Relaxed structures: Zr3Ta3Mo2Si4

In Zr3Ta3Mo2Si4, one Mo atom in 4 (next to 1 Mo, 4 Si, 6 Ta and 4 Zr) was replaced by Mn or W. All runs used one cell of 24 atoms, in which the atoms and the lattice relaxed.

Zr3Ta3Mo2Si4 (Amm2), relaxed in PBEsol (Quantum ESPRESSO):
{"group": "Amm2", "cell": {"a": 5.108, "b": 8.665, "c": 8.865}, "sites": [["Mo", "2a", 0, 0, 0.3387], ["Mo", "2a", 0, 0, 0.657], ["Si", "8f", 0.2482, 0.2481, 0.2493], ["Ta", "2b", 0.5, 0, 0.169], ["Ta", "4e", 0.5, 0.1607, 0.499], ["Zr", "2b", 0.5, 0, 0.8406], ["Zr", "4d", 0, 0.1629, 0.9999]]}

Mn substituting for Mo (next to 1 Mo, 4 Si, 6 Ta and 4 Zr) in Zr3Ta3Mo2Si4 (Amm2), 1 in 4, spin-polarized, relaxed in PBEsol (Quantum ESPRESSO):
{"group": "Imm2", "cell": {"a": 8.663, "b": 10.205, "c": 8.846}, "sites": [["Mn", "2a", 0, 0, 0.6649], ["Mo", "2a", 0, 0, 0.3437], ["Mo", "2b", 0, 0.5, 0.3434], ["Mo", "2b", 0, 0.5, 0.6617], ["Si", "8e", 0.2464, 0.1242, 0.7501], ["Si", "8e", 0.2481, 0.3757, 0.7507], ["Ta", "4d", 0, 0.2508, 0.8315], ["Ta", "8e", 0.1595, 0.2491, 0.5002], ["Zr", "4c", 0.162, 0.5, 0.9996], ["Zr", "4c", 0.1628, 0, 0.0006], ["Zr", "4d", 0, 0.25, 0.1595]]}

W substituting for Mo (next to 1 Mo, 4 Si, 6 Ta and 4 Zr) in Zr3Ta3Mo2Si4 (Amm2), 1 in 4, relaxed in PBEsol (Quantum ESPRESSO):
{"group": "Imm2", "cell": {"a": 8.668, "b": 10.21, "c": 8.861}, "sites": [["Mo", "2a", 0, 0, 0.3427], ["Mo", "2b", 0, 0.5, 0.3431], ["Mo", "2b", 0, 0.5, 0.6615], ["Si", "8e", 0.2479, 0.3759, 0.7507], ["Si", "8e", 0.2487, 0.1242, 0.7511], ["Ta", "4d", 0, 0.2493, 0.8307], ["Ta", "8e", 0.1606, 0.2494, 0.5014], ["W", "2a", 0, 0, 0.6592], ["Zr", "4c", 0.1629, 0, 0.9999], ["Zr", "4c", 0.163, 0.5, 0.0003], ["Zr", "4d", 0, 0.25, 0.1595]]}
